Relaxed structures: Hf2CN

In Hf2CN, one C atom in 9 (site 3 of 3) was replaced by S or Se. All runs used one cell of 36 atoms, in which the atoms and the lattice relaxed.

Hf2CN (C2), relaxed in PBE (VASP):
{"group": "C2", "cell": {"a": 5.625, "b": 9.742, "c": 5.631, "beta": 109.54}, "sites": [["C", "2a", 0, 0.4169, 0], ["C", "2b", 0, 0.5829, 0.5], ["C", "2b", 0, 0.9167, 0.5], ["Hf", "4c", 0.2482, 0.751, 0.7494], ["Hf", "4c", 0.2484, 0.5811, 0.2527], ["Hf", "4c", 0.2488, 0.418, 0.7493], ["N", "2a", 0, 0.0823, 0], ["N", "2a", 0, 0.7502, 0], ["N", "2b", 0, 0.2508, 0.5]]}

S substituting for C (site 3 of 3) in Hf2CN (C2), 1 in 9, relaxed in PBE (VASP):
36
Lattice="-0.9479 -4.9115 -5.3402 -0.9479 4.9115 -5.3402 7.5468 0 -5.3338" pbc="T T T"
C 4.708 -0.817 -13.345
Hf 5.634 -2.451 -12.018
Hf 2.811 -0.82 -12.042
Hf 5.525 0.785 -11.914
N 6.596 -4.102 -10.666
N 3.767 -2.456 -10.676
C 0.951 -0.796 -10.654
C 6.583 -0.796 -10.698
N 3.767 0.809 -10.676
N 6.589 2.441 -10.694
Hf -1.029 -0.926 -9.43
Hf 2.01 0.785 -9.438
Hf 4.695 -4.121 -9.333
Hf 1.901 -2.451 -9.335
Hf 4.724 -0.82 -9.311
Hf 4.714 2.483 -9.31
C 2.831 -4.091 -8.005
N -0.006 -2.443 -8.009
N 5.655 -2.448 -8.014
C 2.827 -0.817 -8.007
S -0.006 0.817 -8.009
C 5.652 0.82 -8.007
N 2.827 2.463 -7.998
Hf 0.948 -4.113 -6.692
Hf 3.769 -2.429 -6.702
Hf 6.587 -0.796 -6.681
Hf 3.787 0.791 -6.679
Hf 1.017 -0.926 -6.588
Hf 1.014 2.584 -6.609
N 1.893 -2.471 -5.318
C 4.715 -0.82 -5.336
N 1.887 0.81 -5.346
Hf -0.078 -2.328 -4.069
Hf 2.843 -0.796 -3.991
Hf -0.012 0.798 -3.986
C 0.942 -0.821 -2.669

Se substituting for C (site 3 of 3) in Hf2CN (C2), 1 in 9, relaxed in PBE (VASP):
36
Lattice="-0.9495 -4.9291 -5.3581 -0.9495 4.9291 -5.3581 7.5792 0 -5.3551" pbc="T T T"
C 4.729 -0.822 -13.396
Hf 5.658 -2.459 -12.065
Hf 2.829 -0.824 -12.09
Hf 5.513 0.79 -11.934
N 6.621 -4.118 -10.707
N 3.787 -2.465 -10.714
C 0.968 -0.789 -10.68
C 6.606 -0.789 -10.748
N 3.787 0.809 -10.714
N 6.611 2.44 -10.744
Hf -1.061 -0.966 -9.487
Hf 2.061 0.79 -9.495
Hf 4.716 -4.139 -9.371
Hf 1.916 -2.459 -9.364
Hf 4.744 -0.824 -9.338
Hf 4.729 2.493 -9.338
N 5.677 -2.451 -8.052
C 2.846 -4.105 -8.034
N -0.003 -2.454 -8.037
C 2.845 -0.822 -8.032
Se -0.003 0.817 -8.037
C 5.677 0.824 -8.037
N 2.846 2.478 -8.018
Hf 0.956 -4.129 -6.713
Hf 3.794 -2.436 -6.733
Hf 6.613 -0.796 -6.711
Hf 3.807 0.79 -6.699
Hf 1.055 -0.966 -6.586
Hf 1.052 2.627 -6.619
C 4.736 -0.823 -5.356
N 1.902 0.811 -5.363
N 1.912 -2.49 -5.326
Hf -0.108 -2.302 -4.096
Hf 2.859 -0.796 -4.001
Hf -0.012 0.8 -4.002
C 0.947 -0.819 -2.679
